Computed properties of CsMoFeP2 (I-4m2)

The starting structure is that of CsMn2P2 (I4/mmm), with Mn replaced by equal parts of Mo and Fe in one ordered arrangement.

How was it computed?
PBE: plane-wave DFT (Quantum ESPRESSO), gave the structure
PET-OMat-S: machine-learned potential, relaxed for itself

Computing times, on virtual CPUs of a shared server
Method | k-points | One run
PBE (Quantum ESPRESSO) | 10×10×10 | 2.1 min on 8 CPUs
PET-OMat-S | n/a | under 1 s on 1 CPU
One run is the wall time to compute the 5-atom cell from scratch, at fixed geometry with those k-points, plus any analysis of its bands, orbitals and charges, which differs between methods.

The density of states is a broadened average over interpolated bands, and can be 20% or more from the value at the Fermi level itself. The formation energy's elemental references include orthorhombic P. Bulk CsMoFeP2 was computed with parallel spins. At its relaxed geometry under PBE, one antiparallel start ends within 15 meV per magnetic atom, so the true order is left open.

Where are the atoms?
The crystal is tetragonal (I-4m2). Its primitive cell in fractional coordinates:
a, b, c = 3.93, 3.93, 8.001 Å; α, β, γ = 104.22°, 75.78°, 90°
P 0.6618 0.3382 0.6765
P 0.3382 0.6618 0.3235
Fe 0.75 0.75 0.5
Mo 0.25 0.25 0.5
Cs 0 0 0

What does the calculation predict?
Property | Method and value
Formation energy (eV/atom) | PBE gives −0.413, PET-OMat-S gives −0.395
Spin moment per atom (μB) | PBE gives 0.55
Volume per atom (Å³) | PBE gives 23.18, PET-OMat-S gives 23.05
Bulk modulus (GPa) | PET-OMat-S gives 36
Density of states at E_F (states/eV per atom) | PBE gives 0.89

It has no band gap in PBE, and the states at the Fermi level are mainly Fe d and Mo d.

What is known of its stability?
At 0 K, PET-OMat-S finds no imaginary vibration in a supercell of 20 atoms.